Relaxed structures from a DFT study of interstitial O in Ta3N5 (Cmcm)

They can include metastable forms and reference structures, such as a clean host or a free molecule. Learned potentials proposed many of the starting structures, and made any amorphous part.

A periodic cell (N50OTa30), relaxed in HSE06:
81
Lattice="0 -10.2616 0 0 0 10.2984 -9.6807 -5.1308 0" pbc="T T T"
Ta -3.882 -11.675 0.602
Ta -7.764 -11.638 0.606
Ta -5.828 -6.516 0.604
Ta -1.963 -6.52 0.605
Ta -0.015 -1.377 0.598
N -0.025 -7.113 0.747
N -1.931 -2.02 0.749
N -5.849 -12.275 0.75
N -3.903 -7.17 0.755
N -7.766 -7.115 0.756
N -7.771 -9.784 1.205
O -4.714 -9.773 1.195
N -3.212 -9.79 1.185
N -0.034 -9.785 1.204
N -5.836 -4.664 1.212
N -1.968 -4.668 1.212
N -3.896 -2.424 2.542
N -7.774 -12.705 2.561
Ta -7.768 -8.252 2.566
Ta -3.888 -8.277 2.602
Ta -0.036 -8.252 2.559
N -5.842 -7.53 2.588
N -1.947 -7.536 2.575
Ta -5.852 -3.124 2.55
Ta -1.953 -3.124 2.554
N -0.017 -2.444 2.572
N -7.754 -9.783 3.922
N -3.921 -9.798 3.912
N -0.021 -9.783 3.92
N -5.829 -4.652 3.921
N -1.953 -4.65 3.923
N -3.886 -7.135 4.34
N -5.832 -12.244 4.362
N -7.772 -7.108 4.384
N -0.017 -7.11 4.378
N -1.963 -1.982 4.363
Ta -3.896 -11.659 4.526
Ta -7.759 -11.634 4.527
Ta -5.837 -6.508 4.502
Ta -1.943 -6.501 4.514
Ta -0.027 -1.375 4.519
Ta -7.767 -8.888 5.755
Ta -3.891 -8.895 5.757
Ta -0.017 -8.892 5.752
Ta -5.826 -3.775 5.751
Ta -1.962 -3.765 5.757
N -7.756 -13.421 5.906
N -5.819 -8.282 5.902
N -1.957 -8.285 5.902
N -0.025 -3.159 5.904
N -3.894 -3.145 5.902
N -7.761 -10.743 6.354
N -3.876 -10.745 6.352
N -5.811 -5.613 6.354
N -1.972 -5.612 6.353
N -0.033 -0.482 6.354
N -5.816 -12.965 7.724
Ta -7.746 -12.278 7.713
Ta -3.891 -12.257 7.721
N -3.887 -7.879 7.74
N -7.768 -7.814 7.697
N -0.011 -7.817 7.701
Ta -1.936 -7.151 7.712
Ta -5.827 -7.148 7.712
N -1.966 -2.698 7.721
Ta -0.018 -2.015 7.708
N -7.744 -10.749 9.068
N -3.967 -10.741 9.079
N -5.801 -5.608 9.07
N -1.968 -5.614 9.069
N -0.022 -0.486 9.069
N -7.767 -13.424 9.515
N -5.851 -8.253 9.49
N -1.938 -8.265 9.492
N -0.013 -3.163 9.512
N -3.884 -3.104 9.579
Ta -7.76 -8.896 9.67
Ta -3.9 -8.883 9.662
Ta -0.033 -8.889 9.669
Ta -5.844 -3.759 9.68
Ta -1.945 -3.764 9.677

A periodic cell (N50OTa30, charge -1, net moment 1 μB), relaxed in HSE06:
81
Lattice="0 -10.2616 0 0 0 10.2984 -9.6807 -5.1308 0" pbc="T T T"
Ta -7.727 -11.604 0.613
Ta -3.86 -11.619 0.624
N -7.691 -7.179 0.641
Ta -5.796 -6.509 0.587
Ta -1.926 -6.509 0.588
N -3.864 -7.124 0.741
Ta -9.644 -6.485 0.698
N -9.674 -12.183 0.755
N -5.798 -12.242 0.754
N -1.906 -1.957 0.822
N -7.657 -9.774 1.212
N -3.873 -9.77 1.218
N -0.189 -9.689 1.168
N -5.825 -4.658 1.212
N -2.064 -4.667 1.192
N -7.758 -12.722 2.57
Ta -7.732 -8.207 2.571
Ta -3.882 -8.222 2.57
Ta -0.049 -8.22 2.57
N -5.779 -7.508 2.571
N -1.953 -7.511 2.57
O -8.824 -6.289 2.57
Ta -2.06 -3.209 2.567
Ta -5.854 -3.13 2.571
N -0.051 -3.03 2.58
N -3.923 -2.415 2.569
N -7.648 -9.776 3.93
N -3.873 -9.77 3.926
N -5.816 -4.66 3.932
N -0.185 -9.688 3.974
N -2.049 -4.665 3.952
N -1.91 -1.956 4.321
N -9.675 -12.184 4.385
N -5.798 -12.246 4.386
N -3.864 -7.124 4.399
Ta -9.646 -6.489 4.439
Ta -7.73 -11.605 4.532
Ta -3.86 -11.619 4.523
N -7.691 -7.181 4.501
Ta -5.796 -6.51 4.558
Ta -1.927 -6.508 4.559
Ta -9.666 -14.021 5.769
Ta -7.729 -8.875 5.775
Ta -3.852 -8.881 5.764
Ta -5.798 -3.749 5.756
Ta -1.918 -3.741 5.757
N -7.724 -13.433 5.909
N -9.673 -8.269 5.895
N -1.921 -8.257 5.932
N -3.849 -3.13 5.911
N -5.77 -8.303 5.953
N -9.584 -5.621 6.327
N -7.742 -10.759 6.363
N -3.831 -10.737 6.36
N -5.769 -5.603 6.372
N -1.899 -5.582 6.376
N -5.781 -12.954 7.722
N -9.657 -12.933 7.721
Ta -7.713 -12.275 7.721
Ta -3.833 -12.269 7.723
N -7.728 -7.834 7.721
N -3.835 -7.796 7.723
Ta -9.633 -7.122 7.718
Ta -5.75 -7.146 7.721
Ta -1.888 -7.119 7.723
N -1.908 -2.677 7.723
N -7.737 -10.759 9.075
N -3.832 -10.738 9.08
N -9.586 -5.62 9.11
N -5.762 -5.603 9.067
N -1.885 -5.581 9.065
N -7.726 -13.431 9.534
N -9.673 -8.268 9.549
N -5.772 -8.302 9.492
N -1.922 -8.256 9.513
N -3.85 -3.131 9.534
Ta -9.667 -14.019 9.671
Ta -7.732 -8.876 9.661
Ta -3.854 -8.881 9.674
Ta -5.798 -3.75 9.681
Ta -1.917 -3.74 9.68

A periodic cell (N50OTa30, charge -2), relaxed in HSE06:
81
Lattice="0 -10.2616 0 0 0 10.2984 -9.6807 -5.1308 0" pbc="T T T"
Ta -7.78 -11.632 0.622
Ta -3.848 -11.631 0.627
Ta -5.812 -6.452 0.611
Ta -9.653 -6.564 0.662
Ta -1.969 -6.554 0.653
N -5.817 -12.169 0.758
N -7.709 -7.155 0.783
N -3.913 -7.155 0.772
N -0.034 -7.147 0.766
N -1.918 -2.019 0.756
N -9.676 -14.95 1.221
N -7.948 -9.796 1.157
N -3.679 -9.794 1.157
N -1.961 -4.686 1.222
N -5.82 -4.573 1.197
Ta -5.831 -13.32 2.57
N -7.767 -12.68 2.571
O -5.814 -9.355 2.575
Ta -7.464 -8.323 2.572
Ta -4.145 -8.306 2.571
Ta -0.066 -8.273 2.571
N -1.968 -7.617 2.571
N -5.804 -7.001 2.573
Ta -1.905 -3.139 2.573
N 0 -2.465 2.572
N -3.865 -2.405 2.571
N -9.674 -14.95 3.926
N -1.956 -4.686 3.926
N -5.817 -4.572 3.947
N -7.949 -9.797 3.991
N -3.673 -9.793 3.989
N -5.818 -12.169 4.381
N -7.711 -7.157 4.362
N -3.914 -7.156 4.373
N -0.035 -7.147 4.378
N -1.92 -2.021 4.386
Ta -7.781 -11.634 4.527
Ta -3.854 -11.629 4.523
Ta -9.656 -6.563 4.486
Ta -1.971 -6.553 4.499
Ta -5.814 -6.45 4.536
Ta -7.761 -8.915 5.766
Ta -3.869 -8.918 5.771
Ta -0.011 -8.926 5.751
Ta -1.94 -3.787 5.754
Ta -5.814 -3.739 5.766
N -7.759 -13.416 5.906
N -5.812 -8.275 5.923
N -1.934 -8.305 5.926
N -3.866 -3.156 5.907
N -0.007 -3.171 5.921
N -7.733 -10.756 6.386
N -3.909 -10.759 6.384
N -9.678 -5.639 6.352
N -5.81 -5.563 6.398
N -1.95 -5.639 6.353
N -5.812 -12.934 7.722
Ta -7.747 -12.289 7.721
Ta -3.862 -12.287 7.724
N -7.753 -7.809 7.723
N -3.869 -7.813 7.722
N -0.004 -7.847 7.723
Ta -9.671 -7.15 7.725
Ta -1.925 -7.155 7.725
Ta -5.801 -7.139 7.724
N -1.937 -2.721 7.723
N -5.805 -5.564 9.045
N -7.734 -10.756 9.058
N -3.892 -10.758 9.058
N -9.673 -5.639 9.089
N -1.944 -5.639 9.091
N -7.76 -13.417 9.54
N -5.812 -8.278 9.522
N -1.935 -8.306 9.521
N -3.867 -3.158 9.538
N -0.007 -3.17 9.526
Ta -7.762 -8.917 9.674
Ta -3.87 -8.917 9.672
Ta -0.012 -8.926 9.692
Ta -1.942 -3.787 9.688
Ta -5.817 -3.735 9.676

A periodic cell (N50OTa30, charge -1, net moment 1 μB), relaxed in HSE06:
81
Lattice="0 -10.2616 0 0 0 10.2984 -9.6807 -5.1308 0" pbc="T T T"
Ta -7.774 -11.636 0.623
Ta -3.852 -11.635 0.626
Ta -9.674 -6.538 0.63
Ta -5.814 -6.475 0.566
Ta -1.952 -6.534 0.63
N -5.816 -12.186 0.773
N -7.733 -7.141 0.761
N -3.899 -7.144 0.765
N -0.027 -7.144 0.762
N -1.923 -2.017 0.756
N -9.679 -14.941 1.22
N -7.934 -9.796 1.177
N -3.692 -9.796 1.176
N -1.955 -4.679 1.221
N -5.82 -4.611 1.2
Ta -5.829 -13.347 2.571
N -7.765 -12.694 2.572
O -5.817 -9.099 2.595
Ta -7.654 -8.257 2.57
Ta -3.99 -8.256 2.569
Ta -0.043 -8.273 2.572
N -1.952 -7.603 2.571
N -5.821 -7.068 2.57
Ta -1.927 -3.14 2.573
N -0.004 -2.463 2.571
N -3.866 -2.423 2.571
N -9.675 -14.942 3.929
N -1.952 -4.68 3.927
N -5.815 -4.61 3.945
N -7.944 -9.796 3.968
N -3.676 -9.796 3.97
N -5.817 -12.185 4.367
N -7.733 -7.144 4.381
N -3.9 -7.146 4.377
N -0.028 -7.145 4.382
N -1.925 -2.019 4.388
Ta -7.776 -11.633 4.529
Ta -3.856 -11.633 4.523
Ta -9.676 -6.538 4.518
Ta -1.953 -6.535 4.519
Ta -5.815 -6.476 4.577
Ta -7.766 -8.917 5.763
Ta -3.862 -8.918 5.765
Ta -0.004 -8.915 5.757
Ta -1.944 -3.78 5.758
Ta -5.813 -3.748 5.761
N -7.752 -13.417 5.907
N -5.81 -8.278 5.919
N -1.931 -8.303 5.925
N -3.87 -3.156 5.906
N -0.008 -3.172 5.926
N -7.722 -10.758 6.379
N -3.914 -10.758 6.377
N -5.813 -5.576 6.402
N -1.945 -5.635 6.357
N -0.004 -0.503 6.358
N -9.677 -12.977 7.724
N -5.81 -12.951 7.723
Ta -7.738 -12.288 7.724
Ta -3.867 -12.288 7.724
N -7.751 -7.82 7.722
N -3.866 -7.824 7.722
Ta -9.673 -7.159 7.724
Ta -5.799 -7.155 7.722
Ta -1.925 -7.16 7.724
N -1.942 -2.717 7.724
N -5.806 -5.576 9.037
N -7.724 -10.756 9.067
N -3.897 -10.758 9.066
N -1.94 -5.635 9.085
N -0.001 -0.503 9.083
N -7.753 -13.418 9.541
N -5.811 -8.279 9.525
N -1.932 -8.303 9.522
N -3.871 -3.158 9.539
N -0.01 -3.171 9.522
Ta -7.766 -8.914 9.676
Ta -3.863 -8.916 9.675
Ta -0.005 -8.914 9.685
Ta -1.947 -3.781 9.682
Ta -5.816 -3.746 9.68

A periodic cell (N50OTa30), relaxed in DD-RSH-CAM:
81
Lattice="0 -10.2616 0 0 0 10.2984 -9.6807 -5.1308 0" pbc="T T T"
Ta -3.882 -11.671 0.604
Ta -7.764 -11.638 0.608
Ta -5.828 -6.517 0.605
Ta -1.963 -6.52 0.606
Ta -0.015 -1.377 0.599
N -0.026 -7.114 0.748
N -5.848 -12.275 0.752
N -3.903 -7.17 0.755
N -7.766 -7.117 0.758
N -1.931 -2.02 0.751
N -7.77 -9.785 1.205
O -4.709 -9.772 1.191
N -3.209 -9.79 1.181
N -0.034 -9.786 1.204
N -5.837 -4.665 1.211
N -1.968 -4.669 1.212
N -3.896 -2.425 2.542
N -7.774 -12.708 2.561
Ta -7.768 -8.255 2.566
Ta -3.889 -8.282 2.599
Ta -0.037 -8.255 2.559
N -5.843 -7.533 2.588
N -1.948 -7.539 2.574
Ta -5.853 -3.127 2.55
Ta -1.953 -3.127 2.554
N -0.017 -2.446 2.573
N -7.754 -9.784 3.923
N -3.921 -9.8 3.912
N -0.021 -9.784 3.921
N -5.828 -4.653 3.921
N -1.953 -4.652 3.923
N -3.887 -7.138 4.336
N -5.832 -12.245 4.361
N -7.772 -7.109 4.383
N -0.017 -7.111 4.377
N -1.963 -1.983 4.362
Ta -3.896 -11.66 4.525
Ta -7.759 -11.634 4.526
Ta -5.837 -6.509 4.5
Ta -1.943 -6.502 4.512
Ta -0.027 -1.375 4.518
Ta -7.767 -8.888 5.756
Ta -3.891 -8.895 5.758
Ta -0.017 -8.892 5.753
Ta -5.827 -3.776 5.752
Ta -1.963 -3.765 5.758
N -7.756 -13.42 5.907
N -5.819 -8.281 5.904
N -1.957 -8.284 5.904
N -0.025 -3.158 5.906
N -3.894 -3.144 5.904
N -7.762 -10.742 6.354
N -3.876 -10.745 6.351
N -5.812 -5.613 6.353
N -1.972 -5.612 6.352
N -0.034 -0.482 6.353
N -5.815 -12.963 7.724
Ta -7.745 -12.276 7.714
Ta -3.89 -12.254 7.721
N -3.887 -7.878 7.742
N -7.768 -7.812 7.697
N -0.011 -7.814 7.702
Ta -5.827 -7.145 7.713
Ta -1.936 -7.149 7.713
N -1.966 -2.696 7.721
Ta -0.017 -2.012 7.708
N -7.744 -10.748 9.069
N -3.968 -10.739 9.079
N -5.801 -5.606 9.071
N -1.967 -5.612 9.07
N -0.022 -0.485 9.07
N -7.767 -13.423 9.514
N -5.851 -8.252 9.489
N -1.938 -8.264 9.49
N -0.013 -3.162 9.511
N -3.884 -3.1 9.579
Ta -7.761 -8.896 9.669
Ta -3.901 -8.883 9.663
Ta -0.034 -8.889 9.669
Ta -5.844 -3.757 9.679
Ta -1.946 -3.763 9.677

A periodic cell (N50OTa30, charge -1, net moment 1 μB), relaxed in DD-RSH-CAM:
81
Lattice="0 -10.2616 0 0 0 10.2984 -9.6807 -5.1308 0" pbc="T T T"
Ta -7.726 -11.604 0.614
Ta -3.859 -11.62 0.625
N -7.691 -7.179 0.643
Ta -5.796 -6.509 0.589
Ta -1.925 -6.509 0.59
N -3.864 -7.125 0.742
Ta -9.645 -6.485 0.701
N -9.674 -12.185 0.756
N -5.798 -12.243 0.755
N -1.907 -1.958 0.823
N -7.657 -9.774 1.212
N -3.873 -9.771 1.218
N -0.186 -9.691 1.167
N -5.826 -4.658 1.212
N -2.065 -4.668 1.192
N -7.758 -12.724 2.569
Ta -7.736 -8.21 2.571
Ta -3.883 -8.225 2.57
Ta -0.048 -8.223 2.569
N -5.78 -7.512 2.571
N -1.952 -7.514 2.57
O -8.83 -6.292 2.57
Ta -2.059 -3.212 2.567
Ta -5.854 -3.132 2.571
N -0.051 -3.031 2.579
N -3.922 -2.417 2.569
N -7.648 -9.776 3.93
N -3.873 -9.771 3.927
N -5.816 -4.66 3.932
N -0.182 -9.69 3.975
N -2.048 -4.667 3.953
N -1.911 -1.958 4.32
N -9.675 -12.186 4.384
N -5.799 -12.247 4.386
N -3.864 -7.125 4.398
Ta -9.646 -6.489 4.436
Ta -7.729 -11.604 4.531
Ta -3.86 -11.62 4.522
N -7.692 -7.181 4.498
Ta -5.796 -6.51 4.556
Ta -1.926 -6.508 4.558
Ta -9.666 -14.022 5.77
Ta -7.729 -8.873 5.775
Ta -3.852 -8.88 5.764
Ta -5.798 -3.748 5.758
Ta -1.919 -3.742 5.758
N -7.724 -13.431 5.91
N -9.674 -8.268 5.896
N -1.92 -8.256 5.933
N -3.849 -3.13 5.913
N -5.769 -8.302 5.954
N -9.584 -5.621 6.326
N -7.742 -10.756 6.362
N -3.832 -10.736 6.359
N -5.77 -5.602 6.371
N -1.899 -5.582 6.376
N -5.781 -12.951 7.723
N -9.657 -12.932 7.721
Ta -7.712 -12.271 7.721
Ta -3.833 -12.266 7.723
N -7.728 -7.832 7.721
N -3.835 -7.794 7.723
Ta -9.632 -7.12 7.718
Ta -5.749 -7.143 7.721
Ta -1.887 -7.117 7.723
N -1.908 -2.676 7.723
N -7.737 -10.756 9.076
N -3.832 -10.737 9.081
N -9.586 -5.62 9.111
N -5.762 -5.602 9.068
N -1.884 -5.581 9.065
N -7.726 -13.429 9.533
N -9.673 -8.267 9.548
N -5.771 -8.3 9.491
N -1.921 -8.255 9.512
N -3.85 -3.13 9.533
Ta -9.666 -14.019 9.67
Ta -7.732 -8.874 9.661
Ta -3.854 -8.88 9.673
Ta -5.799 -3.749 9.68
Ta -1.918 -3.741 9.679

A periodic cell (N50OTa30, charge -2), relaxed in DD-RSH-CAM:
81
Lattice="0 -10.2616 0 0 0 10.2984 -9.6807 -5.1308 0" pbc="T T T"
Ta -7.779 -11.633 0.624
Ta -3.848 -11.631 0.629
Ta -5.812 -6.453 0.612
Ta -9.653 -6.564 0.663
Ta -1.969 -6.553 0.654
N -5.817 -12.171 0.759
N -7.709 -7.157 0.785
N -3.914 -7.157 0.774
N -0.034 -7.148 0.767
N -1.918 -2.02 0.757
N -9.676 -14.951 1.221
N -7.944 -9.797 1.156
N -3.682 -9.795 1.156
N -1.961 -4.687 1.221
N -5.82 -4.575 1.197
Ta -5.831 -13.323 2.57
N -7.767 -12.682 2.571
O -5.814 -9.35 2.575
Ta -7.459 -8.326 2.572
Ta -4.15 -8.31 2.571
Ta -0.067 -8.276 2.571
N -1.968 -7.619 2.571
N -5.804 -7.001 2.573
Ta -1.905 -3.141 2.573
N 0 -2.466 2.572
N -3.866 -2.407 2.571
N -9.674 -14.951 3.927
N -1.956 -4.687 3.926
N -5.816 -4.574 3.947
N -7.945 -9.798 3.991
N -3.676 -9.793 3.99
N -5.818 -12.171 4.38
N -7.71 -7.159 4.36
N -3.914 -7.158 4.37
N -0.035 -7.148 4.376
N -1.92 -2.022 4.385
Ta -7.78 -11.634 4.526
Ta -3.854 -11.629 4.521
Ta -9.656 -6.563 4.485
Ta -1.971 -6.553 4.498
Ta -5.813 -6.451 4.534
Ta -7.761 -8.915 5.767
Ta -3.869 -8.918 5.772
Ta -0.012 -8.926 5.752
Ta -1.94 -3.787 5.755
Ta -5.814 -3.739 5.767
N -7.759 -13.415 5.907
N -5.812 -8.275 5.925
N -1.934 -8.304 5.927
N -3.866 -3.155 5.908
N -0.006 -3.169 5.922
N -7.732 -10.755 6.385
N -3.911 -10.758 6.383
N -9.678 -5.638 6.352
N -5.811 -5.563 6.397
N -1.95 -5.637 6.352
N -5.813 -12.933 7.722
Ta -7.747 -12.286 7.721
Ta -3.862 -12.284 7.724
N -7.754 -7.807 7.724
N -3.868 -7.811 7.722
N -0.004 -7.845 7.723
Ta -1.925 -7.152 7.725
Ta -9.671 -7.147 7.725
Ta -5.8 -7.137 7.724
N -1.937 -2.719 7.723
N -5.805 -5.564 9.046
N -7.733 -10.756 9.059
N -3.893 -10.758 9.059
N -9.673 -5.637 9.09
N -1.944 -5.638 9.091
N -7.76 -13.416 9.538
N -5.812 -8.277 9.52
N -1.935 -8.305 9.52
N -3.867 -3.157 9.537
N -0.007 -3.168 9.525
Ta -7.763 -8.917 9.673
Ta -3.871 -8.917 9.671
Ta -0.013 -8.925 9.691
Ta -1.943 -3.786 9.687
Ta -5.818 -3.736 9.675

A periodic cell (N50OTa30, charge -1, net moment 1 μB), relaxed in DD-RSH-CAM:
81
Lattice="0 -10.2616 0 0 0 10.2984 -9.6807 -5.1308 0" pbc="T T T"
Ta -7.773 -11.637 0.624
Ta -3.852 -11.636 0.627
Ta -9.674 -6.537 0.631
Ta -5.814 -6.476 0.577
Ta -1.951 -6.533 0.631
N -5.816 -12.187 0.773
N -7.734 -7.142 0.763
N -3.898 -7.146 0.768
N -0.027 -7.144 0.763
N -1.924 -2.018 0.757
N -7.929 -9.797 1.177
N -3.697 -9.797 1.177
N 0.001 -9.811 1.219
N -1.955 -4.679 1.22
N -5.819 -4.61 1.2
Ta -5.829 -13.35 2.571
N -7.765 -12.696 2.572
O -5.817 -9.107 2.595
Ta -7.658 -8.26 2.569
Ta -3.987 -8.259 2.569
Ta -0.043 -8.275 2.572
N -1.952 -7.604 2.571
N -5.821 -7.079 2.57
Ta -1.927 -3.142 2.573
N -0.004 -2.463 2.571
N -3.866 -2.424 2.571
N -9.675 -14.943 3.93
N -1.951 -4.681 3.928
N -5.815 -4.61 3.945
N -7.94 -9.797 3.968
N -3.68 -9.797 3.969
N -5.817 -12.186 4.367
N -7.735 -7.146 4.379
N -3.899 -7.148 4.374
N -0.027 -7.145 4.381
N -1.925 -2.02 4.386
Ta -7.775 -11.634 4.529
Ta -3.857 -11.634 4.522
Ta -9.677 -6.538 4.517
Ta -1.953 -6.535 4.519
Ta -5.815 -6.477 4.567
Ta -7.765 -8.916 5.764
Ta -3.863 -8.917 5.766
Ta -0.005 -8.914 5.758
Ta -5.813 -3.751 5.763
Ta -1.944 -3.779 5.76
N -7.752 -13.416 5.908
N -5.81 -8.275 5.919
N -1.932 -8.302 5.927
N -3.87 -3.155 5.908
N -0.008 -3.171 5.927
N -7.721 -10.756 6.379
N -3.915 -10.757 6.376
N -5.813 -5.577 6.398
N -1.945 -5.633 6.357
N -0.005 -0.502 6.358
N -9.677 -12.973 7.724
N -5.81 -12.949 7.723
Ta -7.737 -12.285 7.724
Ta -3.867 -12.285 7.724
N -7.751 -7.817 7.722
N -3.866 -7.821 7.722
Ta -9.672 -7.156 7.724
Ta -5.798 -7.15 7.722
Ta -1.925 -7.157 7.724
N -1.942 -2.714 7.724
N -5.806 -5.577 9.041
N -7.724 -10.754 9.068
N -3.897 -10.756 9.067
N -1.939 -5.634 9.086
N -0.001 -0.501 9.084
N -7.753 -13.418 9.54
N -5.811 -8.276 9.525
N -1.932 -8.302 9.521
N -3.871 -3.157 9.538
N -0.009 -3.17 9.52
Ta -7.766 -8.913 9.675
Ta -3.865 -8.915 9.674
Ta -0.006 -8.913 9.684
Ta -1.947 -3.78 9.681
Ta -5.816 -3.748 9.679
